Crystal record: VWCP (R3m)

VWCP was modelled from VWCN (R3m; itself made from TaNbCN by substitution) by replacing N by P.

PBE: plane-wave DFT (VASP), gave the structure
PET-OMAD-S: machine-learned potential, relaxed for itself

Computing times, on virtual CPUs of a shared server
Method | k-points | One run
PBE (VASP) | 14×14×14 | 90 s on 1 CPU
r2SCAN+rVV10 (VASP) | 14×14×14 | 7.4 min on 2 CPUs
PET-OMAD-S | n/a | under 1 s on 1 CPU
One run is the wall time to compute the 4-atom cell from scratch, at fixed geometry with those k-points, plus any analysis of its bands, orbitals and charges, which differs between methods.

The formation energy's elemental references include diamond-cubic C and orthorhombic P. The plasma energy is the unscreened one, from the bands' slopes on the Fermi surface, which was sampled on a fine grid of its own, and not on the k-mesh. It is not the plasmon's energy, which is shifted by transitions between bands. Among metals that have been measured, Drude fits to optical data mostly come within 10% of such values for simple and noble metals. They are up to about 40% lower for transition metals and their compounds, and lower still for strongly correlated ones. The mean over directions is a root mean square. Spin-orbit coupling can matter with W: in tests on metals with 5d elements, it lowered the plasma energy by 5% typically and 17% at most. The product ρλ of resistivity and mean free path follows from the Fermi surface alone, which was sampled on a fine grid of its own, and not on the k-mesh. It assumes one mean free path λ for all electrons, and gives neither ρ nor λ by itself. The smaller it is, the less resistivity a thin film's or wire's surfaces add. As a guide to real films it is rough: among metals that have been measured, fits to resistivity against thickness match it for some, and are larger for most, at times tenfold. The mean over directions is a harmonic one, and can be far from the value in any one direction: here the values in the basal plane and along c differ by a factor of up to 1.7. Spin-orbit coupling can matter with W: in tests on W and Pt, it raised ρλ by 10 to 25%.

The crystal is trigonal, R3m (No. 160, hexagonal axes), with a = 3.103 Å, c = 17.554 Å. Its sites are C 3a (0, 0, 0.9954); P 3a (0, 0, 0.5004); V 3a (0, 0, 0.2741); W 3a (0, 0, 0.7300).

Property | PBE | PET-OMAD-S
Formation energy (eV/atom) | −0.327 | n/a
Volume per atom (Å³) | 12.20 | 11.86
Drude plasma energy (mean over directions), in eV | 3.96 | n/a
Resistivity times mean free path, ρλ (mean over directions), in 10⁻¹⁶ Ω m² | 12.6 | n/a

It has no band gap in PBE, and the states at the Fermi level are mainly V d and W d.

At 0 K, PET-OMAD-S finds no imaginary vibration in a supercell of 16 atoms.